Relaxed structures: Fe3Co2Pt4Ni3

In Fe3Co2Pt4Ni3, every Co atom was replaced by Mn, Ru, Pd or Ir. Each began in the structure of Fe3Co2Pt4Ni3, and the atoms and the lattice relaxed within its symmetry.

Fe3Ir2Pt4Ni3 (P2/m), held on the lattice of Fe3Co2Pt4Ni3, spin-polarized, relaxed in PBEsol:
{"group": "P2/m", "cell": {"a": 5.211, "b": 3.652, "c": 8.14, "beta": 106.56}, "sites": [["Fe", "1a", 0, 0, 0], ["Fe", "2m", 0.3314, 0, 0.6685], ["Ir", "2n", 0.165, 0.5, 0.8334], ["Ni", "1f", 0, 0.5, 0.5], ["Ni", "2n", 0.3331, 0.5, 0.165], ["Pt", "1d", 0.5, 0, 0], ["Pt", "1h", 0.5, 0.5, 0.5], ["Pt", "2m", 0.1652, 0, 0.3321]]}
